Zr6AlSiC4 (P-6m2)

This crystal was modelled from Ti6AlSiC4 (P-6m2; itself made from Ti3C2Si by substitution) by replacing Ti by Zr.

How was it computed?
VASP relaxed the cell in PBE, with PBE PAW potentials (C, Al, Si, Zr_sv), a 520 eV cutoff, Gaussian smearing of 0.1 eV. A copy was also relaxed with the machine-learned potential MACE-MPA-0.

Computing times, on virtual CPUs of a shared server
Method | k-points | One run
PBE (VASP) | 12×12×2 | 3.8 min on 2 CPUs
MACE-MPA-0 | n/a | under 1 s on 1 CPU
One run is the wall time to compute the 12-atom cell from scratch, at fixed geometry with those k-points, plus any analysis of its bands, orbitals and charges, which differs between methods.

The density of states is a broadened average over interpolated bands, and can be 20% or more from the value at the Fermi level itself. The formation energy's elemental references include diamond-cubic C.

Where are the atoms?
{"space_group": "P-6m2 (No. 187)", "abc_angstrom": [3.341, 3.341, 19.389], "angles": [90, 90, 120], "sites": [["C", "2h", 0.3333, 0.6667, 0.1715], ["C", "2i", 0.6667, 0.3333, 0.3166], ["Al", "1b", 0, 0, 0.5], ["Si", "1a", 0, 0, 0], ["Zr", "2i", 0.6667, 0.3333, 0.1092], ["Zr", "2h", 0.3333, 0.6667, 0.3778], ["Zr", "2g", 0, 0, 0.2435]]}

What does the calculation predict?
Formation energy (eV/atom): PBE gives −0.842, MACE-MPA-0 gives −0.781
Volume per atom (Å³): PBE gives 15.62, MACE-MPA-0 gives 15.57
Bulk modulus (GPa): MACE-MPA-0 gives 174
Density of states within 0.4 eV of E_F (states/eV per atom): PBE gives 0.30

It has no band gap in PBE, and the states at the Fermi level are mainly Zr d.

What is known of its stability?
At 0 K, MACE-MPA-0 finds it unstable, with imaginary vibration in a supercell of 48 atoms (down to 68i cm⁻¹).